Crystal record: Ti2Co3Ga (P-3m1)

The starting structure is a calculated one from the Alexandria database (agm005794357).

How was it computed?
r2SCAN: meta-GGA DFT (our DFT code), gave the structure
PBEsol: plane-wave DFT (our DFT code), relaxed for itself
MACE-MPA-0: machine-learned potential, relaxed for itself

Computing times, on virtual CPUs of a shared AMD EPYC server
Method | k-points | One run
r2SCAN (our DFT code) | 9×9×3 | 84 s on 2 CPUs
r2SCAN (VASP) | 9×9×3 | not given
PBEsol (our DFT code) | 9×9×3 | 84 s on 2 CPUs
MS-PBEl (VASP) | 9×9×3 | not given
r2SCAN+rVV10 (our DFT code) | 9×9×3 | 72 s on 8 CPUs
MACE-MPA-0 | n/a | under 1 s on 1 CPU
PBEsol+DMFT (w2dynamics) | 10×10×4 | not given
One run is the wall time to compute the 12-atom cell from scratch, at fixed geometry with those k-points, plus any analysis of its bands, orbitals and charges, which differs between methods. DMFT's k-points and times are for primitive cells, which can have fewer atoms, and one run covers its bands and all the iterations of its loop.

r2SCAN tends to overstate a metal's moments. Bulk Ti2Co3Ga was computed with parallel spins. At its relaxed geometry under PBEsol, one antiparallel start ends within 15 meV per magnetic atom, so the true order is left open. That test may not hold for r2SCAN, which finds much larger moments.

Where are the atoms?
data_Ti2Co3Ga
_symmetry_space_group_name_H-M 'P-3m1'
_symmetry_Int_Tables_number 164
_cell_length_a 4.135
_cell_length_b 4.135
_cell_length_c 10.197
_cell_angle_alpha 90
_cell_angle_beta 90
_cell_angle_gamma 120
loop_
_atom_site_label
_atom_site_fract_x
_atom_site_fract_y
_atom_site_fract_z
Ti1 0 0 0
Ti2 0 0 0.5
Ti3 0.3333 0.6667 0.1772
Co1 0 0 0.2481
Co2 0.3333 0.6667 0.4186
Co3 0.6667 0.3333 0.0812
Ga1 0.6667 0.3333 0.3359

What does the calculation predict?
Method | Formation energy (eV/atom) | Spin moment per atom (μB) | Volume per atom (Å³) | Bulk modulus (GPa)
r2SCAN | −0.492 | 0.33 | 12.58 | n/a
PBEsol | −0.515 | 0.32 | 12.23 | 195
MACE-MPA-0 | −0.480 | n/a | 12.64 | 177

It has no band gap in r2SCAN, and the states at the Fermi level are mainly Ti d and Co d. The hybrid HSE06 in our DFT code has no result, as its electronic state failed the program's own checks. Dynamical mean-field theory (PBEsol+DMFT in w2dynamics; U = 7.3 eV and J = 0.88 eV on Co d; U = 3.7 eV and J = 0.57 eV on Ti d) describes the paramagnet at 600 K. Such results depend on U and J. The paramagnet is a Fermi liquid. It has a mass enhancement of 1.8 and no large unscreened d moment.

What is known of its stability?
At 0 K, PBEsol finds no imaginary vibration at the zone centre.